Relaxed structures: CeCu2Ge2

The amount of Bi in CeCu2Ge2 was varied, by putting it in place of one Ge atom in cells of 25 and 10 atoms. In each cell the atoms and the lattice relaxed.

Bi substituting for Ge in CeCu2Ge2 (I4/mmm), 10% Bi, spin-polarized, relaxed in PBEsol (VASP):
{"group": "I4", "cell": {"a": 9.252, "c": 10.18}, "sites": [["Bi", "2a", 0, 0, 0.9631], ["Ce", "2a", 0, 0, 0.6041], ["Ce", "8c", 0.1007, 0.3019, 0.1013], ["Cu", "4b", 0, 0.5, 0.3521], ["Cu", "8c", 0.1054, 0.7998, 0.3539], ["Cu", "8c", 0.1123, 0.7751, 0.8382], ["Ge", "2a", 0, 0, 0.2367], ["Ge", "8c", 0.0921, 0.2986, 0.4816], ["Ge", "8c", 0.1011, 0.3031, 0.7231]]}
